Relaxed structures: HfZr2S2Se4

Hydrostatic pressure was applied to HfZr2S2Se4. The atoms and the lattice relaxed at each pressure.

HfZr2S2Se4 (P3m1), at 1.5 GPa, relaxed in r2SCAN+D3(BJ):
{"group": "P3m1", "cell": {"a": 3.708, "c": 17.736}, "sites": [["Hf", "1a", 0, 0, 0.0071], ["S", "1b", "1/3", "2/3", 0.0842], ["S", "1b", "1/3", "2/3", 0.415], ["Se", "1b", "1/3", "2/3", 0.7544], ["Se", "1c", "2/3", "1/3", 0.2455], ["Se", "1c", "2/3", "1/3", 0.5749], ["Se", "1c", "2/3", "1/3", 0.9175], ["Zr", "1a", 0, 0, 0.3367], ["Zr", "1a", 0, 0, 0.6647]]}

HfZr2S2Se4 (P3m1), at 1.5 GPa, relaxed in rVV10:
{"group": "P3m1", "cell": {"a": 3.743, "c": 17.796}, "sites": [["Hf", "1a", 0, 0, 0.0077], ["S", "1b", "1/3", "2/3", 0.0855], ["S", "1b", "1/3", "2/3", 0.4157], ["Se", "1b", "1/3", "2/3", 0.7558], ["Se", "1c", "2/3", "1/3", 0.2442], ["Se", "1c", "2/3", "1/3", 0.5734], ["Se", "1c", "2/3", "1/3", 0.9163], ["Zr", "1a", 0, 0, 0.3369], ["Zr", "1a", 0, 0, 0.6646]]}

HfZr2S2Se4 (P3m1), at 1.5 GPa, relaxed in HSE06+D3(BJ):
{"group": "P3m1", "cell": {"a": 3.656, "c": 17.255}, "sites": [["Hf", "1a", 0, 0, 0.0069], ["S", "1b", "1/3", "2/3", 0.0872], ["S", "1b", "1/3", "2/3", 0.4179], ["Se", "1b", "1/3", "2/3", 0.7573], ["Se", "1c", "2/3", "1/3", 0.2431], ["Se", "1c", "2/3", "1/3", 0.5721], ["Se", "1c", "2/3", "1/3", 0.914], ["Zr", "1a", 0, 0, 0.3369], ["Zr", "1a", 0, 0, 0.6647]]}

HfZr2S2Se4 (P3m1), at 3 GPa, relaxed in r2SCAN+D3(BJ):
{"group": "P3m1", "cell": {"a": 3.684, "c": 17.42}, "sites": [["Hf", "1a", 0, 0, 0.0072], ["S", "1b", "1/3", "2/3", 0.086], ["S", "1b", "1/3", "2/3", 0.4167], ["Se", "1b", "1/3", "2/3", 0.7563], ["Se", "1c", "2/3", "1/3", 0.2437], ["Se", "1c", "2/3", "1/3", 0.5731], ["Se", "1c", "2/3", "1/3", 0.9158], ["Zr", "1a", 0, 0, 0.3366], ["Zr", "1a", 0, 0, 0.6647]]}

HfZr2S2Se4 (P3m1), at 3 GPa, relaxed in rVV10:
{"group": "P3m1", "cell": {"a": 3.717, "c": 17.514}, "sites": [["Hf", "1a", 0, 0, 0.0078], ["S", "1b", "1/3", "2/3", 0.0871], ["S", "1b", "1/3", "2/3", 0.4173], ["Se", "1b", "1/3", "2/3", 0.7574], ["Se", "1c", "2/3", "1/3", 0.2425], ["Se", "1c", "2/3", "1/3", 0.5718], ["Se", "1c", "2/3", "1/3", 0.9147], ["Zr", "1a", 0, 0, 0.3368], ["Zr", "1a", 0, 0, 0.6646]]}

HfZr2S2Se4 (P3m1), at 3 GPa, relaxed in HSE06+D3(BJ):
{"group": "P3m1", "cell": {"a": 3.632, "c": 17.025}, "sites": [["Hf", "1a", 0, 0, 0.007], ["S", "1b", "1/3", "2/3", 0.0887], ["S", "1b", "1/3", "2/3", 0.4192], ["Se", "1b", "1/3", "2/3", 0.7587], ["Se", "1c", "2/3", "1/3", 0.2416], ["Se", "1c", "2/3", "1/3", 0.5707], ["Se", "1c", "2/3", "1/3", 0.9127], ["Zr", "1a", 0, 0, 0.3368], ["Zr", "1a", 0, 0, 0.6647]]}

HfZr2S2Se4 (P3m1), at 6 GPa, relaxed in r2SCAN+D3(BJ):
{"group": "P3m1", "cell": {"a": 3.64, "c": 17.01}, "sites": [["Hf", "1a", 0, 0, 0.0073], ["S", "1b", "1/3", "2/3", 0.0885], ["S", "1b", "1/3", "2/3", 0.4191], ["Se", "1b", "1/3", "2/3", 0.7588], ["Se", "1c", "2/3", "1/3", 0.2411], ["Se", "1c", "2/3", "1/3", 0.5706], ["Se", "1c", "2/3", "1/3", 0.9134], ["Zr", "1a", 0, 0, 0.3365], ["Zr", "1a", 0, 0, 0.6647]]}

HfZr2S2Se4 (P3m1), at 6 GPa, relaxed in rVV10:
{"group": "P3m1", "cell": {"a": 3.67, "c": 17.128}, "sites": [["Hf", "1a", 0, 0, 0.0078], ["S", "1b", "1/3", "2/3", 0.0896], ["S", "1b", "1/3", "2/3", 0.4197], ["Se", "1b", "1/3", "2/3", 0.7599], ["Se", "1c", "2/3", "1/3", 0.24], ["Se", "1c", "2/3", "1/3", 0.5693], ["Se", "1c", "2/3", "1/3", 0.9124], ["Zr", "1a", 0, 0, 0.3367], ["Zr", "1a", 0, 0, 0.6645]]}

HfZr2S2Se4 (P3m1), at 6 GPa, relaxed in HSE06+D3(BJ):
{"group": "P3m1", "cell": {"a": 3.589, "c": 16.71}, "sites": [["Hf", "1a", 0, 0, 0.0071], ["S", "1b", "1/3", "2/3", 0.0909], ["S", "1b", "1/3", "2/3", 0.4213], ["Se", "1b", "1/3", "2/3", 0.7607], ["Se", "1c", "2/3", "1/3", 0.2395], ["Se", "1c", "2/3", "1/3", 0.5686], ["Se", "1c", "2/3", "1/3", 0.9107], ["Zr", "1a", 0, 0, 0.3367], ["Zr", "1a", 0, 0, 0.6646]]}
